InAl3N3Sb (P3m1)

This crystal was modelled from GaAl3N3Sb (P3m1; itself made from AlN by substitution) by replacing Ga by In.

The geometry is from r2SCAN+rVV10 (VASP, 520 eV cutoff) under symmetry constraints. Single-point runs followed with RPA@r2SCAN (VASP). Values from rev-vdW-DF2 (VASP) follow a separate relaxation.

Computing times, on virtual CPUs of a shared Intel Xeon server
Method | k-points | One run
r2SCAN+rVV10 (VASP) | 15×15×3 | 3.9 min on 2 CPUs
rev-vdW-DF2 (VASP) | 15×15×3 | 3.4 min on 1 CPU
SCAN (VASP) | 15×15×3 | 12 min on 1 CPU
r2SCAN-L (VASP) | 15×15×3 | 28 min on 1 CPU
HSE06 (VASP) | 16×16×4 | 1.9 h on 16 CPUs
RPA@r2SCAN (VASP) | n/a | 1.8 h on 16 CPUs
One run is the wall time to compute the 8-atom cell from scratch, at fixed geometry with those k-points, plus any analysis of its bands, orbitals and charges, which differs between methods. HSE06 (VASP) takes its exact exchange from every second k-point along each axis. The RPA's time for a cell covers about twenty starts of its program, on the primitive cell and several k-meshes, which count as one run.

A machine-learned potential finds that this structure, once disturbed, distorts and gains at least 23 meV per atom. The RPA's numerical error is about 5 meV per atom in a crystal with a clear gap and 15 in one without, or at times three times that, so it doesn't resolve smaller differences. The density of states is a broadened average over interpolated bands, and can be 20% or more from the value at the Fermi level itself.

data_InAl3N3Sb
_symmetry_space_group_name_H-M 'P3m1'
_symmetry_Int_Tables_number 156
_cell_length_a 3.119
_cell_length_b 3.119
_cell_length_c 14.108
_cell_angle_alpha 90
_cell_angle_beta 90
_cell_angle_gamma 120
loop_
_atom_site_label
_atom_site_fract_x
_atom_site_fract_y
_atom_site_fract_z
N1 0 0 0.1204
N2 0.3333 0.6667 0.9458
N3 0 0 0.7718
Al1 0.3333 0.6667 0.1601
Al2 0.3333 0.6667 0.81
Al3 0 0 0.9846
In1 0 0 0.611
Sb1 0.3333 0.6667 0.3563

Method | Formation energy (eV/atom) | Volume per atom (Å³) | Density of states at E_F (states/eV per atom)
r2SCAN+rVV10 | −1.123 | 14.86 | 0.12
rev-vdW-DF2 | −1.021 | 15.08 | 0.14
RPA@r2SCAN | −1.022 | n/a | n/a

It has no band gap in r2SCAN+rVV10. It has none in HSE06 either.